Relaxed structures: SrTeO4

One point defect at a time was put into SrTeO4: O vacancy (next to 1 Te); Te vacancy; Sr-on-Te antisite. The perfect cell has 24 atoms. Its lattice was held, and the atoms relaxed.

SrTeO4 (C2/c), relaxed in HSE06 (VASP):
{"group": "C2/c", "cell": {"a": 7.375, "b": 11.486, "c": 4.958, "beta": 124.23}, "sites": [["O", "8f", 0.1567, 0.3079, 0.6904], ["O", "8f", 0.1878, 0.4598, 0.2076], ["Sr", "4e", 0, 0.1541, 0.25], ["Te", "4e", 0, 0.4159, 0.75]]}

SrTeO4 (C2/c), relaxed in PBEsol (GPAW):
{"group": "C2/c", "cell": {"a": 7.328, "b": 11.311, "c": 4.979, "beta": 124.47}, "sites": [["O", "8f", 0.1568, 0.3028, 0.6869], ["O", "8f", 0.1939, 0.4604, 0.2093], ["Sr", "4e", 0, 0.1495, 0.25], ["Te", "4e", 0, 0.4131, 0.75]]}

SrTeO4 (C2/c), relaxed in r2SCAN (VASP):
{"group": "C2/c", "cell": {"a": 7.366, "b": 11.371, "c": 4.988, "beta": 124.53}, "sites": [["O", "8f", 0.1561, 0.304, 0.6872], ["O", "8f", 0.1923, 0.4604, 0.2066], ["Sr", "4e", 0, 0.1491, 0.25], ["Te", "4e", 0, 0.4132, 0.75]]}

A neutral O vacancy (next to 1 Te) in SrTeO4 (C2/c), 24-atom cell, relaxed in HSE06 (VASP):
23
Lattice="-0.8691 -5.743 -4.1051 -0.8691 5.743 -4.1051 7.3747 0 0.0529" pbc="T T T"
O 2.68 -0.54 -7.329
Te 1.215 0.979 -7.176
O -0.275 -0.375 -6.997
O 1.525 0.599 -5.352
O 4.81 3.532 -5.339
Sr 3.505 -1.803 -5.089
Sr -0.2 4.004 -5.07
Te -0.191 -1.059 -5.037
O 5.812 0.457 -4.855
O 2.159 3.529 -4.907
O 5.779 -2.234 -4.757
O 3.427 -3.549 -3.401
Sr 2.182 1.608 -3.287
O -0.186 2.241 -3.217
O -0.079 -0.4 -3.118
Sr 5.775 -4.014 -2.974
O 0.797 -3.432 -3.011
Te 5.861 0.978 -2.961
O 4.293 -0.435 -2.879
O 4.507 2.219 -2.798
O 5.845 0.468 -1.089
Te 4.353 -0.963 -1.005
O 2.873 0.469 -0.862

A neutral O vacancy (next to 1 Te) in SrTeO4 (C2/c), 24-atom cell, relaxed in PBEsol (GPAW):
23
Lattice="-0.8402 -5.6554 -4.1062 -0.8402 5.6554 -4.1062 7.328 0 0.0107" pbc="T T T"
O 2.741 -0.532 -7.351
Te 1.251 0.981 -7.19
O -0.261 -0.372 -7.013
O 1.581 0.554 -5.359
O 4.825 3.425 -5.392
Sr 3.522 -1.722 -5.114
Sr -0.166 3.989 -5.087
Te -0.149 -1.08 -5.04
O 5.762 0.44 -4.908
O 2.163 3.421 -4.914
O 5.768 -2.263 -4.777
O 3.435 -3.45 -3.428
Sr 2.172 1.556 -3.275
O -0.164 2.268 -3.24
O -0.016 -0.378 -3.123
Sr 5.758 -4.006 -3.01
O 0.799 -3.331 -3.005
Te 5.835 0.993 -3.008
O 4.245 -0.43 -2.924
O 4.475 2.239 -2.817
O 5.846 0.456 -1.123
Te 4.333 -0.978 -1.037
O 2.822 0.463 -0.891

A neutral O vacancy (next to 1 Te) in SrTeO4 (C2/c), 24-atom cell, relaxed in r2SCAN (VASP):
23
Lattice="-0.8468 -5.6853 -4.1113 -0.8468 5.6853 -4.1113 7.3656 0 0.015" pbc="T T T"
O 2.754 -0.531 -7.37
Te 1.253 0.986 -7.195
O -0.251 -0.376 -7.009
O 1.598 0.57 -5.372
O 4.838 3.458 -5.397
Sr 3.525 -1.719 -5.121
Sr -0.171 4.008 -5.092
Te -0.155 -1.094 -5.045
O 5.795 0.438 -4.904
O 2.178 3.456 -4.919
O 5.795 -2.261 -4.785
O 3.437 -3.474 -3.435
Sr 2.186 1.569 -3.27
O -0.17 2.264 -3.242
O -0.032 -0.384 -3.135
Sr 5.775 -4.031 -3.005
O 0.8 -3.369 -2.997
Te 5.866 0.994 -3.011
O 4.268 -0.432 -2.916
O 4.507 2.237 -2.823
O 5.87 0.46 -1.133
Te 4.355 -0.978 -1.037
O 2.842 0.466 -0.879

A neutral Sr-on-Te antisite in SrTeO4 (C2/c), 24-atom cell, spin-polarized, relaxed in HSE06 (VASP):
24
Lattice="-0.8691 -5.743 -4.1051 -0.8691 5.743 -4.1051 7.3747 0 0.0529" pbc="T T T"
O 2.937 -0.613 -7.455
Sr 1.245 1.123 -7.164
O -0.448 -0.613 -6.873
O 4.895 3.538 -5.406
Sr 3.53 -1.613 -5.337
O 1.075 -2.52 -5.158
Te -0.179 -0.99 -5.056
O 1.415 0.059 -5.053
O 2.284 3.223 -5.065
O 5.78 0.561 -4.918
Sr -0.172 4.13 -4.886
O 5.838 -2.205 -4.764
O -0.202 2.197 -3.286
O 0.605 -2.773 -3.078
O -0.174 -0.482 -3.147
Sr 2.114 1.397 -3.059
Sr 5.801 -3.98 -3.033
O 3.622 -2.773 -3.04
O 4.402 -0.482 -2.971
Te 5.801 0.99 -3.033
O 4.429 2.197 -2.832
Te 4.407 -0.99 -1.062
O 2.813 0.059 -1.064
O 5.822 0.561 -1.147

A neutral Sr-on-Te antisite in SrTeO4 (C2/c), 24-atom cell, spin-polarized, relaxed in PBEsol (GPAW):
24
Lattice="-0.8402 -5.6554 -4.1062 -0.8402 5.6554 -4.1062 7.328 0 0.0107" pbc="T T T"
O 2.947 -0.64 -7.492
Sr 1.278 1.189 -7.182
O -0.392 -0.64 -6.872
O 4.897 3.437 -5.445
Sr 3.518 -1.555 -5.29
O 1.13 -2.526 -5.115
O 2.266 3.13 -5.143
Te -0.085 -1.017 -5.043
O 1.487 0.082 -5.047
O 5.774 0.552 -4.963
Sr -0.123 4.101 -4.968
O 5.827 -2.218 -4.802
O -0.185 2.253 -3.254
O 3.764 -2.803 -3.161
Sr 5.782 -4.071 -3.07
O -0.108 -0.409 -3.129
Te 5.782 1.004 -3.07
Sr 2.118 1.475 -3.076
O 0.472 -2.803 -2.99
O 4.344 -0.409 -3.022
O 4.421 2.253 -2.897
O 5.79 0.552 -1.178
Te 4.32 -1.017 -1.108
O 2.749 0.082 -1.105

A neutral Sr-on-Te antisite in SrTeO4 (C2/c), 24-atom cell, spin-polarized, relaxed in r2SCAN (VASP):
24
Lattice="-0.8468 -5.6853 -4.1113 -0.8468 5.6853 -4.1113 7.3656 0 0.015" pbc="T T T"
O 2.987 -0.584 -7.478
Sr 1.28 1.188 -7.189
O -0.427 -0.584 -6.9
O 4.924 3.476 -5.419
Sr 3.543 -1.571 -5.348
O 1.119 -2.538 -5.183
Te -0.125 -1.023 -5.092
O 1.449 0.063 -5.079
O 2.288 3.147 -5.084
O 5.779 0.548 -4.955
Sr -0.136 4.114 -4.919
O 5.848 -2.209 -4.833
O -0.176 2.19 -3.287
O -0.114 -0.491 -3.156
Sr 5.81 -3.979 -3.07
O 0.563 -2.706 -3.058
O 3.691 -2.706 -3.098
Te 5.81 0.983 -3.07
Sr 2.127 1.395 -3.078
O 4.368 -0.491 -3
O 4.43 2.19 -2.868
O 5.841 0.548 -1.186
Te 4.379 -1.023 -1.064
O 2.805 0.063 -1.077
